Relaxed structures: LiGaGe

Films of LiGaGe with (11-20) faces were cut to different thicknesses. Each has the bulk's composition, and bare surfaces. The in-plane lattice was held at the bulk's, and all atoms relaxed.

LiGaGe (P63mc), relaxed in PBEsol (GPAW):
{"group": "P6_3mc", "cell": {"a": 4.196, "c": 6.769}, "sites": [["Ga", "2b", "1/3", "2/3", 0.0548], ["Ge", "2b", "1/3", "2/3", 0.4412], ["Li", "2a", 0, 0, 0.254]]}

The (11-20) surface of LiGaGe (P63mc), 4.2 Å film, relaxed in PBEsol (GPAW):
12
Lattice="6.7694 0 0 0 7.2675 0 0 0 15.0979" pbc="T T F"
Li 1.503 3.603 6.287
Li 4.887 3.665 6.287
Ge 3.94 1.188 6.442
Ge 0.555 6.08 6.442
Ga 6.404 1.084 6.807
Ga 3.019 6.184 6.807
Ga 3.019 2.55 8.291
Ga 6.404 4.718 8.291
Ge 0.555 2.446 8.656
Ge 3.94 4.821 8.656
Li 4.887 0.031 8.811
Li 1.503 7.236 8.811

The (11-20) surface of LiGaGe (P63mc), 6.3 Å film, relaxed in PBEsol (GPAW):
18
Lattice="6.7694 0 0 0 7.2675 0 0 0 17.1959" pbc="T T F"
Ge 3.793 1.345 6.252
Ge 0.408 5.923 6.252
Li 1.927 3.569 6.497
Li 5.312 3.698 6.497
Ga 6.255 0.961 6.667
Ga 2.871 6.306 6.667
Li 4.632 0.037 8.598
Ga 3.116 2.238 8.598
Ge 0.455 2.457 8.598
Ge 3.84 4.81 8.598
Ga 6.501 5.029 8.598
Li 1.247 7.23 8.598
Ga 6.255 0.961 10.529
Ga 2.871 6.306 10.529
Li 1.927 3.569 10.699
Li 5.312 3.698 10.699
Ge 3.793 1.345 10.944
Ge 0.408 5.923 10.944

The (11-20) surface of LiGaGe (P63mc), 8.4 Å film, relaxed in PBEsol (GPAW):
24
Lattice="6.7694 0 0 0 7.2675 0 0 0 19.2938" pbc="T T F"
Ge 3.818 1.359 6.382
Li 2.016 3.584 6.429
Li 5.401 3.684 6.429
Ge 0.434 5.909 6.382
Ga 6.242 0.893 6.686
Ga 2.858 6.375 6.686
Ge 0.43 2.458 8.435
Ge 3.814 4.81 8.435
Ga 3.034 2.343 8.638
Ga 6.419 4.924 8.638
Li 4.767 0.004 8.754
Li 1.382 7.264 8.754
Li 1.382 3.63 10.54
Li 4.767 3.637 10.54
Ga 6.419 1.29 10.656
Ga 3.034 5.977 10.656
Ge 3.814 1.176 10.859
Ge 0.43 6.092 10.859
Ga 2.858 2.741 12.608
Ga 6.242 4.527 12.608
Li 5.401 0.05 12.865
Ge 0.434 2.275 12.912
Ge 3.818 4.992 12.912
Li 2.016 7.218 12.865

The (11-20) surface of LiGaGe (P63mc), 10.5 Å film, relaxed in PBEsol (GPAW):
30
Lattice="6.7694 0 0 0 7.2675 0 0 0 21.3917" pbc="T T F"
Ge 3.81 1.318 6.28
Ge 0.426 5.949 6.28
Li 1.916 3.574 6.386
Li 5.301 3.694 6.386
Ga 6.264 0.959 6.659
Ga 2.88 6.309 6.659
Ga 3.065 2.335 8.511
Ge 0.436 2.456 8.506
Ge 3.821 4.811 8.506
Ga 6.45 4.932 8.511
Li 1.407 0.008 8.675
Li 4.791 7.26 8.675
Ga 6.38 1.227 10.696
Ge 3.759 1.254 10.696
Li 1.759 3.537 10.696
Li 5.143 3.73 10.696
Ge 0.374 6.013 10.696
Ga 2.995 6.04 10.696
Li 1.407 0.008 12.717
Li 4.791 7.26 12.717
Ga 3.065 2.335 12.881
Ge 0.436 2.456 12.886
Ge 3.821 4.811 12.886
Ga 6.45 4.932 12.881
Ga 6.264 0.959 14.733
Ga 2.88 6.309 14.733
Li 1.916 3.574 15.006
Li 5.301 3.694 15.006
Ge 3.81 1.318 15.112
Ge 0.426 5.949 15.112
